Relaxed structures: ZrSe

The crystal structure of ZrSe was changed from P-6m2 to Pnma, NiAs type or wurtzite. The composition was held, and the atoms and the lattice relaxed within each structure's symmetry.

ZrSe (P-6m2), relaxed in rev-vdW-DF2 (VASP):
{"group": "P-6m2", "cell": {"a": 3.557, "c": 3.638}, "sites": [["Se", "1b", 0, 0, 0.5], ["Zr", "1e", "2/3", "1/3", 0]]}

ZrSe (P-6m2), relaxed in r2SCAN-L (VASP):
{"group": "P-6m2", "cell": {"a": 3.581, "c": 3.643}, "sites": [["Se", "1b", 0, 0, 0.5], ["Zr", "1e", "2/3", "1/3", 0]]}

ZrSe (Cmcm), relaxed in rev-vdW-DF2 (VASP):
{"group": "Cmcm", "cell": {"a": 3.5, "b": 6.072, "c": 7.448}, "sites": [["Se", "4c", 0, 0.3331, 0.25], ["Zr", "4a", 0, 0, 0]]}

ZrSe (Cmcm), relaxed in r2SCAN-L (VASP):
{"group": "Cmcm", "cell": {"a": 3.523, "b": 6.11, "c": 7.465}, "sites": [["Se", "4c", 0, 0.3331, 0.25], ["Zr", "4a", 0, 0, 0]]}

ZrSe (Cmcm), relaxed in LDA (CP2K):
{"group": "Cmcm", "cell": {"a": 3.456, "b": 5.998, "c": 7.301}, "sites": [["Se", "4c", 0, 0.3331, 0.25], ["Zr", "4a", 0, 0, 0]]}

ZrSe (P63/mmc), relaxed in rev-vdW-DF2 (VASP):
{"group": "P6_3/mmc", "cell": {"a": 3.504, "c": 7.447}, "sites": [["Se", "2c", "1/3", "2/3", 0.25], ["Zr", "2a", 0, 0, 0]]}

ZrSe (P63/mmc), relaxed in r2SCAN-L (VASP):
{"group": "P6_3/mmc", "cell": {"a": 3.526, "c": 7.464}, "sites": [["Se", "2c", "1/3", "2/3", 0.25], ["Zr", "2a", 0, 0, 0]]}

ZrSe (P63mc), unstable to distortion according to a learned potential, relaxed in PBEsol (our DFT code):
{"group": "P6_3mc", "cell": {"a": 3.503, "c": 8.653}, "sites": [["Se", "2b", "1/3", "2/3", 0.3388], ["Zr", "2b", "1/3", "2/3", 0.0372]]}

ZrSe (P63mc), unstable to distortion according to a learned potential, relaxed in rev-vdW-DF2 (VASP):
{"group": "P6_3mc", "cell": {"a": 3.53, "c": 8.738}, "sites": [["Se", "2b", "1/3", "2/3", 0.3385], ["Zr", "2b", "1/3", "2/3", 0.0375]]}

ZrSe (P63mc), unstable to distortion according to a learned potential, relaxed in r2SCAN (our DFT code):
{"group": "P6_3mc", "cell": {"a": 3.6, "c": 8.618}, "sites": [["Se", "2b", "1/3", "2/3", 0.3403], ["Zr", "2b", "1/3", "2/3", 0.0357]]}

ZrSe (P63mc), unstable to distortion according to a learned potential, relaxed in r2SCAN-L (VASP):
{"group": "P6_3mc", "cell": {"a": 3.583, "c": 8.689}, "sites": [["Se", "2b", "1/3", "2/3", 0.3396], ["Zr", "2b", "1/3", "2/3", 0.0364]]}

ZrSe (P63mc), unstable to distortion according to a learned potential, relaxed in LDA (CP2K):
{"group": "P6_3mc", "cell": {"a": 3.49, "c": 8.577}, "sites": [["Se", "2b", "1/3", "2/3", 0.3391], ["Zr", "2b", "1/3", "2/3", 0.0369]]}
